Relaxed structures: Zr2SiGe

In Zr2SiGe, a fraction x of the Si atoms was replaced by Sn. Every composition used one cell of 16 atoms with 4 of these sites, and the atoms and the lattice relaxed.

Zr2SiGe (Pmc21), relaxed in r2SCAN (VASP):
{"group": "Pmc2_1", "cell": {"a": 3.848, "b": 5.362, "c": 7.055}, "sites": [["Ge", "2a", 0, 0.1062, 0.9556], ["Si", "2b", 0.5, 0.395, 0.0455], ["Zr", "2a", 0, 0.3802, 0.3232], ["Zr", "2b", 0.5, 0.1263, 0.6757]]}

Zr2SiGe (Pmc21), relaxed in PBEsol (GPAW):
{"group": "Pmc2_1", "cell": {"a": 3.827, "b": 5.321, "c": 6.984}, "sites": [["Ge", "2a", 0, 0.1044, 0.9555], ["Si", "2b", 0.5, 0.3966, 0.0454], ["Zr", "2a", 0, 0.3808, 0.3231], ["Zr", "2b", 0.5, 0.1251, 0.676]]}

Zr8SnSi3Ge4 (Cm), relaxed in PBEsol (GPAW):
{"group": "Cm", "cell": {"a": 10.748, "b": 7.78, "c": 8.846, "beta": 127.23}, "sites": [["Ge", "4b", 0.2725, 0.2446, 0.9515], ["Ge", "4b", 0.4249, 0.2526, 0.4553], ["Si", "2a", 0.3197, 0, 0.5367], ["Si", "2a", 0.3297, 0.5, 0.5544], ["Si", "2a", 0.4706, 0, 0.0445], ["Sn", "2a", 0.478, 0.5, 0.0489], ["Zr", "2a", 0.1455, 0.5, 0.6718], ["Zr", "2a", 0.1505, 0, 0.6735], ["Zr", "2a", 0.2723, 0.5, 0.1767], ["Zr", "2a", 0.2913, 0, 0.1856], ["Zr", "4b", 0.1068, 0.2611, 0.3332], ["Zr", "4b", 0.467, 0.2392, 0.8139]]}

Zr4SnSiGe2 (Cm), relaxed in PBEsol (GPAW):
{"group": "Cm", "cell": {"a": 10.858, "b": 7.941, "c": 8.904, "beta": 127.54}, "sites": [["Ge", "4b", 0.0726, 0.2477, 0.0483], ["Ge", "4b", 0.2263, 0.2425, 0.5481], ["Si", "2a", 0.0247, 0, 0.445], ["Si", "2a", 0.182, 0, 0.966], ["Sn", "2a", 0.0265, 0.5, 0.4634], ["Sn", "2a", 0.1712, 0.5, 0.9383], ["Zr", "2a", 0.2107, 0, 0.3167], ["Zr", "2a", 0.2262, 0.5, 0.3269], ["Zr", "2a", 0.3455, 0, 0.8261], ["Zr", "2a", 0.363, 0.5, 0.8214], ["Zr", "4b", 0.0273, 0.2249, 0.6758], ["Zr", "4b", 0.3989, 0.2507, 0.1759]]}

Zr8Sn3SiGe4 (Cm), relaxed in PBEsol (GPAW):
{"group": "Cm", "cell": {"a": 10.981, "b": 8.018, "c": 9.009, "beta": 127.49}, "sites": [["Ge", "4b", 0.2667, 0.2529, 0.9488], ["Ge", "4b", 0.4272, 0.2547, 0.4527], ["Si", "2a", 0.3238, 0.5, 0.5432], ["Sn", "2a", 0.3207, 0, 0.5481], ["Sn", "2a", 0.4718, 0, 0.0326], ["Sn", "2a", 0.4832, 0.5, 0.0616], ["Zr", "2a", 0.1381, 0, 0.6774], ["Zr", "2a", 0.1509, 0.5, 0.671], ["Zr", "2a", 0.2859, 0.5, 0.1856], ["Zr", "2a", 0.2898, 0, 0.1814], ["Zr", "4b", 0.1054, 0.2645, 0.335], ["Zr", "4b", 0.4685, 0.2652, 0.813]]}

Zr2SnGe (Pmc21), relaxed in r2SCAN (VASP):
{"group": "Pmc2_1", "cell": {"a": 4.083, "b": 5.615, "c": 7.305}, "sites": [["Ge", "2a", 0, 0.0881, 0.9503], ["Sn", "2b", 0.5, 0.408, 0.0457], ["Zr", "2a", 0, 0.3702, 0.3239], ["Zr", "2b", 0.5, 0.1067, 0.6801]]}

Zr2SnGe (Pmc21), relaxed in PBEsol (GPAW):
{"group": "Pmc2_1", "cell": {"a": 4.055, "b": 5.56, "c": 7.202}, "sites": [["Ge", "2a", 0, 0.0888, 0.9509], ["Sn", "2b", 0.5, 0.4083, 0.0453], ["Zr", "2a", 0, 0.3704, 0.3239], ["Zr", "2b", 0.5, 0.1062, 0.6799]]}
